Computed properties of CuSn3O4 (Pmm2)

CuSn3O4 was derived from CdSn3O4 (Pmm2; itself made from SnO by substitution) by replacing Cd by Cu.

How was it computed?
We optimised the atoms and lattice with plane-wave r2SCAN+D3(BJ), keeping the symmetry.

Computing times, on virtual CPUs of a shared Intel Xeon (Granite Rapids) server
Method | k-points | One run
r2SCAN+D3(BJ) | 9×5×8 | 2.4 min on 2 CPUs
r2SCAN | 9×5×8 | 2.8 min on 1 CPU
One run is the wall time to compute the 8-atom cell from scratch, at fixed geometry with those k-points, plus any analysis of its bands, orbitals and charges, which differs between methods.

The density of states is a broadened average over interpolated bands, and can be 20% or more from the value at the Fermi level itself.

Where are the atoms?
{"space_group": "Pmm2 (No. 25)", "abc_angstrom": [3.892, 7.338, 4.728], "angles": [90, 90, 90], "sites": [["O", "1c", 0.5, 0, 0.0341], ["O", "2g", 0, 0.2551, 0.0072], ["O", "1d", 0.5, 0.5, 0.0352], ["Cu", "1a", 0, 0, 0.0875], ["Sn", "2h", 0.5, 0.2534, 0.7796], ["Sn", "1b", 0, 0.5, 0.2696]]}

What does the calculation predict?
Property | r2SCAN+D3(BJ)
Formation energy (eV/atom) | −1.153
Volume per atom (Å³) | 16.88
Density of states at E_F (states/eV per atom) | 0.21

It has no band gap in r2SCAN+D3(BJ), and the states at the Fermi level are mainly O p and Cu d.